Computed properties of NaAgTe (F-43m)

NaAgTe was modelled from NaLiTe (F-43m) by replacing Li by Ag.

VASP relaxed the cell in r2SCAN, with PBE PAW potentials (Na_pv, Ag, Te), a 520 eV cutoff, Gaussian smearing of 0.02 eV. That geometry also served for the hybrid HSE06 (VASP).

Computing times, on virtual CPUs of a shared Intel Xeon server
Method | k-points | One run
r2SCAN (VASP) | 8×8×8 | not given
rSCAN (GPAW) | 8×8×8 | 72 s on 2 CPUs
HSE06 (VASP) | 4×4×4 | not given
HSE12s (VASP) | 4×4×4 | not given
One run is the wall time to compute the 3-atom cell from scratch, at fixed geometry with those k-points, plus any analysis of its bands, orbitals and charges, which differs between methods.

Spin-orbit coupling is left out of the gap, though the crystal holds Te. A mobility here is the drift mobility that phonons alone allow, with no impurities, defects or alloy disorder; a Hall mobility can be 0.6 to 2 times that. It is from the Boltzmann equation at the r2SCAN geometry, with bands fitted to a separate HSE06 run and spin–orbit coupling added. The phonons and couplings are PBEsol's, as the program for them takes no meta-GGA. The phonons are adjusted to match the speeds of sound and zone-centre vibrations of r2SCAN (VASP), and PBEsol's permittivity is lowered by a rule tuned to measured ones. In tests with r2SCAN the mobility was 0.7 to 1.2 times the highest measured one for the purest crystals (Si, Ge, GaAs and InP). Across 33 crystals this ratio was typically 1.3, as it was with PBEsol, and between 0.8 and 5 in four cases out of five. A change of under about 10% can be numerical.

The crystal is cubic (F-43m). Its primitive cell in extended XYZ format, in Å:
3
Lattice="0 3.4388 3.4388 3.4388 0 3.4388 3.4388 3.4388 0" pbc="T T T"
Ag 3.439 3.439 3.439
Na 0 0 0
Te 5.158 5.158 5.158

Method | Band gap (eV) | Formation energy (eV/atom) | Volume per atom (Å³) | Electron mobility at 300 K (mean over directions), in cm²/(V s)
r2SCAN | 0.97 | −0.593 | 27.11 | 392
HSE06 | 1.42 | n/a | n/a | n/a

In r2SCAN the gap is direct; the valence edge is mainly Te p and Ag d; the conduction edge is mainly Ag s and Te s. Local-orbital PBEsol in the program PySCF disagrees on the band gap, giving 0.35 eV. WC in the program ABINIT disagrees on the band gap, giving 0.40 eV.

At 0 K, r2SCAN finds no imaginary vibration at the zone centre.